Relaxed structures: ZrRu2Nb2N5

Hydrostatic pressure was applied to ZrRu2Nb2N5. The atoms and the lattice relaxed at each pressure.

ZrRu2Nb2N5 (Imm2), at 5 GPa, relaxed in PBE:
{"group": "Imm2", "cell": {"a": 3.245, "b": 4.355, "c": 14.794}, "sites": [["N", "2b", 0, 0.5, 0.0003], ["N", "2b", 0, 0.5, 0.2167], ["N", "2b", 0, 0.5, 0.4001], ["N", "2b", 0, 0.5, 0.5951], ["N", "2b", 0, 0.5, 0.7856], ["Nb", "2a", 0, 0, 0.3943], ["Nb", "2a", 0, 0, 0.9974], ["Ru", "2a", 0, 0, 0.1915], ["Ru", "2a", 0, 0, 0.8084], ["Zr", "2a", 0, 0, 0.6106]]}

ZrRu2Nb2N5 (Imm2), at 10 GPa, relaxed in PBE:
{"group": "Imm2", "cell": {"a": 3.231, "b": 4.331, "c": 14.711}, "sites": [["N", "2b", 0, 0.5, 0.0003], ["N", "2b", 0, 0.5, 0.2167], ["N", "2b", 0, 0.5, 0.4], ["N", "2b", 0, 0.5, 0.5952], ["N", "2b", 0, 0.5, 0.7855], ["Nb", "2a", 0, 0, 0.3945], ["Nb", "2a", 0, 0, 0.9975], ["Ru", "2a", 0, 0, 0.1916], ["Ru", "2a", 0, 0, 0.8083], ["Zr", "2a", 0, 0, 0.6104]]}

ZrRu2Nb2N5 (Imm2), at 15 GPa, relaxed in PBE:
{"group": "Imm2", "cell": {"a": 3.218, "b": 4.31, "c": 14.628}, "sites": [["N", "2b", 0, 0.5, 0.0004], ["N", "2b", 0, 0.5, 0.2168], ["N", "2b", 0, 0.5, 0.4], ["N", "2b", 0, 0.5, 0.5953], ["N", "2b", 0, 0.5, 0.7855], ["Nb", "2a", 0, 0, 0.3946], ["Nb", "2a", 0, 0, 0.9975], ["Ru", "2a", 0, 0, 0.1916], ["Ru", "2a", 0, 0, 0.8082], ["Zr", "2a", 0, 0, 0.6102]]}
